Relaxed structures: TiSe

Biaxial strain was applied to TiSe in the (001) plane. Positive strain is tensile. The atoms and the rest of the lattice relaxed, so that the only stress is the imposed one.

TiSe (Pnma), relaxed in LDA (Quantum ESPRESSO):
{"group": "Pnma", "cell": {"a": 6.335, "b": 3.384, "c": 6.119}, "sites": [["Se", "4c", 0.2158, 0.25, 0.5778], ["Ti", "4c", 0.0067, 0.25, 0.1959]]}

TiSe (Pnma), relaxed in GAM (VASP):
{"group": "Pnma", "cell": {"a": 6.605, "b": 3.417, "c": 6.311}, "sites": [["Se", "4c", 0.2131, 0.25, 0.578], ["Ti", "4c", 0.006, 0.25, 0.1874]]}

TiSe (Pnma), -1.2% biaxial strain in the (001) plane, relaxed in r2SCAN (VASP):
{"group": "Pnma", "cell": {"a": 6.388, "b": 3.439, "c": 6.303}, "sites": [["Se", "4c", 0.2141, 0.25, 0.5806], ["Ti", "4c", 0.005, 0.25, 0.1909]]}

TiSe (Pnma), -1.2% biaxial strain in the (001) plane, relaxed in PBEsol (VASP):
{"group": "Pnma", "cell": {"a": 6.323, "b": 3.37, "c": 6.248}, "sites": [["Se", "4c", 0.2128, 0.25, 0.5755], ["Ti", "4c", 0.0066, 0.25, 0.1936]]}

TiSe (Pnma), -1.2% biaxial strain in the (001) plane, relaxed in GAM (VASP):
{"group": "Pnma", "cell": {"a": 6.526, "b": 3.376, "c": 6.365}, "sites": [["Se", "4c", 0.2111, 0.25, 0.5764], ["Ti", "4c", 0.0057, 0.25, 0.1864]]}

TiSe (Pnma), -2.4% biaxial strain in the (001) plane, relaxed in r2SCAN (VASP):
{"group": "Pnma", "cell": {"a": 6.31, "b": 3.397, "c": 6.371}, "sites": [["Se", "4c", 0.2123, 0.25, 0.5791], ["Ti", "4c", 0.0044, 0.25, 0.19]]}

TiSe (Pnma), -2.4% biaxial strain in the (001) plane, relaxed in PBEsol (VASP):
{"group": "Pnma", "cell": {"a": 6.247, "b": 3.329, "c": 6.325}, "sites": [["Se", "4c", 0.2107, 0.25, 0.5735], ["Ti", "4c", 0.0062, 0.25, 0.1926]]}

TiSe (Pnma), -2.4% biaxial strain in the (001) plane, relaxed in GAM (VASP):
{"group": "Pnma", "cell": {"a": 6.447, "b": 3.335, "c": 6.421}, "sites": [["Se", "4c", 0.2091, 0.25, 0.5749], ["Ti", "4c", 0.0053, 0.25, 0.1855]]}

TiSe (Pnma), -3.6% biaxial strain in the (001) plane, relaxed in r2SCAN (VASP):
{"group": "Pnma", "cell": {"a": 6.233, "b": 3.355, "c": 6.442}, "sites": [["Se", "4c", 0.2107, 0.25, 0.5775], ["Ti", "4c", 0.0038, 0.25, 0.1895]]}

TiSe (Pnma), -3.6% biaxial strain in the (001) plane, relaxed in PBEsol (VASP):
{"group": "Pnma", "cell": {"a": 6.17, "b": 3.288, "c": 6.408}, "sites": [["Se", "4c", 0.2092, 0.25, 0.5717], ["Ti", "4c", 0.0054, 0.25, 0.1924]]}

TiSe (Pnma), -3.6% biaxial strain in the (001) plane, relaxed in LDA (Quantum ESPRESSO):
{"group": "Pnma", "cell": {"a": 6.108, "b": 3.262, "c": 6.353}, "sites": [["Se", "4c", 0.2096, 0.25, 0.5715], ["Ti", "4c", 0.0053, 0.25, 0.1932]]}

TiSe (Pnma), -3.6% biaxial strain in the (001) plane, relaxed in GAM (VASP):
{"group": "Pnma", "cell": {"a": 6.368, "b": 3.294, "c": 6.481}, "sites": [["Se", "4c", 0.2074, 0.25, 0.5734], ["Ti", "4c", 0.0047, 0.25, 0.1849]]}

TiSe (Pnma), -3.6% biaxial strain in the (001) plane, other dimensions held, relaxed in r2SCAN (VASP):
{"group": "Pnma", "cell": {"a": 6.233, "b": 3.355, "c": 6.24}, "sites": [["Se", "4c", 0.2106, 0.25, 0.5771], ["Ti", "4c", 0.006, 0.25, 0.1916]]}

TiSe (Pnma), -3.6% biaxial strain in the (001) plane, other dimensions held, relaxed in PBEsol (VASP):
{"group": "Pnma", "cell": {"a": 6.17, "b": 3.288, "c": 6.176}, "sites": [["Se", "4c", 0.2092, 0.25, 0.5727], ["Ti", "4c", 0.0073, 0.25, 0.1935]]}

TiSe (Pnma), -3.6% biaxial strain in the (001) plane, other dimensions held, relaxed in GAM (VASP):
{"group": "Pnma", "cell": {"a": 6.368, "b": 3.294, "c": 6.311}, "sites": [["Se", "4c", 0.2075, 0.25, 0.5725], ["Ti", "4c", 0.0067, 0.25, 0.1871]]}
